Relaxed structures: V2Ir3In

In V2Ir3In, every In atom was replaced by Ga or Sn. Each began in the structure of V2Ir3In, and the atoms and the lattice relaxed within its symmetry.

V2Ir3In (P4/mmm), relaxed in vdW-DF2 (VASP):
{"group": "P4/mmm", "cell": {"a": 2.921, "c": 11.447}, "sites": [["In", "1b", 0, 0, 0.5], ["Ir", "1c", 0.5, 0.5, 0], ["Ir", "2h", 0.5, 0.5, 0.3048], ["V", "2g", 0, 0, 0.1597]]}

V2Ir3In (P4/mmm), relaxed in r2SCAN+SOC (our DFT code):
{"group": "P4/mmm", "cell": {"a": 2.83, "c": 11.006}, "sites": [["In", "1b", 0, 0, 0.5], ["Ir", "1c", 0.5, 0.5, 0], ["Ir", "2h", 0.5, 0.5, 0.3103], ["V", "2g", 0, 0, 0.161]]}

V2Ir3Ga (P4/mmm), relaxed in vdW-DF2 (VASP):
{"group": "P4/mmm", "cell": {"a": 2.874, "c": 10.987}, "sites": [["Ga", "1b", 0, 0, 0.5], ["Ir", "1c", 0.5, 0.5, 0], ["Ir", "2h", 0.5, 0.5, 0.3282], ["V", "2g", 0, 0, 0.1681]]}

V2Ir3Ga (P4/mmm), relaxed in r2SCAN+SOC (our DFT code):
{"group": "P4/mmm", "cell": {"a": 2.786, "c": 10.6}, "sites": [["Ga", "1b", 0, 0, 0.5], ["Ir", "1c", 0.5, 0.5, 0], ["Ir", "2h", 0.5, 0.5, 0.3335], ["V", "2g", 0, 0, 0.1696]]}

V2Ir3Ga (P4/mmm), relaxed in HSE06 (our DFT code):
{"group": "P4/mmm", "cell": {"a": 2.778, "c": 10.538}, "sites": [["Ga", "1b", 0, 0, 0.5], ["Ir", "1c", 0.5, 0.5, 0], ["Ir", "2h", 0.5, 0.5, 0.3333], ["V", "2g", 0, 0, 0.1697]]}

V2Ir3Sn (P4/mmm), unstable to distortion according to a learned potential, relaxed in PBEsol (our DFT code):
{"group": "P4/mmm", "cell": {"a": 2.817, "c": 11.028}, "sites": [["Ir", "1c", 0.5, 0.5, 0], ["Ir", "2h", 0.5, 0.5, 0.313], ["Sn", "1b", 0, 0, 0.5], ["V", "2g", 0, 0, 0.1596]]}

V2Ir3Sn (P4/mmm), unstable to distortion according to a learned potential, relaxed in vdW-DF2 (VASP):
{"group": "P4/mmm", "cell": {"a": 2.945, "c": 11.629}, "sites": [["Ir", "1c", 0.5, 0.5, 0], ["Ir", "2h", 0.5, 0.5, 0.295], ["Sn", "1b", 0, 0, 0.5], ["V", "2g", 0, 0, 0.1567]]}

V2Ir3Sn (P4/mmm), unstable to distortion according to a learned potential, relaxed in r2SCAN+SOC (our DFT code):
{"group": "P4/mmm", "cell": {"a": 2.831, "c": 11.054}, "sites": [["Ir", "1c", 0.5, 0.5, 0], ["Ir", "2h", 0.5, 0.5, 0.3143], ["Sn", "1b", 0, 0, 0.5], ["V", "2g", 0, 0, 0.1596]]}

V2Ir3Sn (P4/mmm), unstable to distortion according to a learned potential, relaxed in HSE06 (our DFT code):
{"group": "P4/mmm", "cell": {"a": 2.809, "c": 11.041}, "sites": [["Ir", "1c", 0.5, 0.5, 0], ["Ir", "2h", 0.5, 0.5, 0.317], ["Sn", "1b", 0, 0, 0.5], ["V", "2g", 0, 0, 0.1599]]}
